Relaxed structures: AlN

Films of AlN with (10-10) faces were cut to different thicknesses. Each has the bulk's composition, and bare surfaces. The in-plane lattice was held at the bulk's, and all atoms relaxed.

The (10-10) surface of AlN (P63mc), 10.9 Å film, relaxed in PBE (Quantum ESPRESSO):
16
Lattice="3.132 0 0 0 5.0243 0 0 0 22.0418" pbc="T T F"
N 1.566 4.396 6.548
Al 1.566 2.635 6.766
Al 0 4.984 7.32
N 0 1.876 7.396
N 0 4.419 9.217
Al 0 2.515 9.256
N 1.566 1.902 10.117
Al 1.566 5.007 10.096
Al 1.566 2.495 11.946
N 1.566 4.415 11.925
Al 0 0.003 12.786
N 0 1.907 12.825
N 0 4.388 14.646
Al 0 2.472 14.721
Al 1.566 0.123 15.276
N 1.566 1.884 15.493

The (10-10) surface of AlN (P63mc), 13.6 Å film, relaxed in PBE (Quantum ESPRESSO):
20
Lattice="3.132 0 0 0 5.0243 0 0 0 24.7544" pbc="T T F"
N 1.566 4.398 6.548
Al 1.566 2.636 6.764
Al 0 4.985 7.322
N 0 1.877 7.396
N 0 4.421 9.217
Al 0 2.518 9.254
N 1.566 1.904 10.118
Al 1.566 5.006 10.102
Al 1.566 2.505 11.935
N 1.566 4.42 11.926
N 0 1.907 12.829
Al 0 5.017 12.819
N 0 4.416 14.636
Al 0 2.493 14.652
Al 1.566 0.006 15.501
N 1.566 1.909 15.537
Al 1.566 2.472 17.433
N 1.566 4.389 17.358
Al 0 0.124 17.99
N 0 1.885 18.206
